Relaxed structures: Mo2N

A uniaxial stress strained Mo2N along [001]. Positive strain is tensile. The atoms and the rest of the lattice relaxed, so that the only stress is the imposed one.

Mo2N (I41/amd), unstable to distortion according to a learned potential, relaxed in LDA (Quantum ESPRESSO):
{"group": "I4_1/amd", "origin": 2, "cell": {"a": 4.19, "c": 7.908}, "sites": [["Mo", "8e", 0, 0.25, 0.1143], ["N", "4b", 0, 0.25, 0.375]]}

Mo2N (I41/amd), -1% uniaxial strain along [001], relaxed in LDA (Quantum ESPRESSO):
{"group": "I4_1/amd", "origin": 2, "cell": {"a": 4.202, "c": 7.829}, "sites": [["Mo", "8e", 0, 0.25, 0.113], ["N", "4b", 0, 0.25, 0.375]]}

Mo2N (I41/amd), +1% uniaxial strain along [001], relaxed in LDA (Quantum ESPRESSO):
{"group": "I4_1/amd", "origin": 2, "cell": {"a": 4.178, "c": 7.987}, "sites": [["Mo", "8e", 0, 0.25, 0.1156], ["N", "4b", 0, 0.25, 0.375]]}

Mo2N (I41/amd), +2% uniaxial strain along [001], relaxed in LDA (Quantum ESPRESSO):
{"group": "I4_1/amd", "origin": 2, "cell": {"a": 4.168, "c": 8.067}, "sites": [["Mo", "8e", 0, 0.25, 0.1168], ["N", "4b", 0, 0.25, 0.375]]}

Mo2N (I41/amd), +2% uniaxial strain along [001], other dimensions held, relaxed in LDA (Quantum ESPRESSO):
{"group": "I4_1/amd", "origin": 2, "cell": {"a": 4.19, "c": 8.067}, "sites": [["Mo", "8e", 0, 0.25, 0.1169], ["N", "4b", 0, 0.25, 0.375]]}
